Relaxed structures: PdNi

The outermost plane of Pd on both faces of a (110) film of PdNi was replaced by Cu, Ru or Pt. The film has 10 atoms in its cell. They relaxed, at the in-plane lattice that an earlier step gave it.

A (110) film of PdNi, about 9 Å thick ({100} on the underlying cubic axes), spin-polarized, relaxed in PBEsol:
10
Lattice="3.5546 0 0 0 3.768 0 0 0 20.5302" pbc="T T F"
Pd 1.777 0 6.458
Ni 0 1.884 6.648
Ni 0 0 8.349
Pd 1.777 1.884 8.385
Pd 1.777 0 10.265
Ni 0 1.884 10.265
Pd 1.777 1.884 12.145
Ni 0 0 12.181
Ni 0 1.884 13.883
Pd 1.777 0 14.072

A (110) film of PdNi, about 9 Å thick ({100} on the underlying cubic axes), with Cu for the outermost Pd, spin-polarized, relaxed in PBEsol:
10
Lattice="3.5546 0 0 0 3.768 0 0 0 20.6124" pbc="T T F"
Cu 1.777 0 6.664
Ni 0 1.884 6.73
Ni 0 0 8.399
Pd 1.777 1.884 8.415
Pd 1.777 0 10.306
Ni 0 1.884 10.306
Ni 0 0 12.214
Pd 1.777 1.884 12.197
Cu 1.777 0 13.949
Ni 0 1.884 13.882

A (110) film of PdNi, about 9 Å thick ({100} on the underlying cubic axes), with Ru for the outermost Pd, spin-polarized, relaxed in PBEsol:
10
Lattice="3.5546 0 0 0 3.768 0 0 0 20.6124" pbc="T T F"
Ru 1.777 0 6.553
Ni 0 1.884 6.662
Ni 0 0 8.344
Pd 1.777 1.884 8.425
Pd 1.777 0 10.306
Ni 0 1.884 10.306
Pd 1.777 1.884 12.187
Ni 0 0 12.268
Ni 0 1.884 13.951
Ru 1.777 0 14.06

A (110) film of PdNi, about 9 Å thick ({100} on the underlying cubic axes), with Pt for the outermost Pd, spin-polarized, relaxed in PBEsol:
10
Lattice="3.5546 0 0 0 3.768 0 0 0 20.6124" pbc="T T F"
Pt 1.777 0 6.539
Ni 0 1.884 6.608
Ni 0 0 8.378
Pd 1.777 1.884 8.429
Pd 1.777 0 10.306
Ni 0 1.884 10.306
Ni 0 0 12.235
Pd 1.777 1.884 12.184
Ni 0 1.884 14.004
Pt 1.777 0 14.073
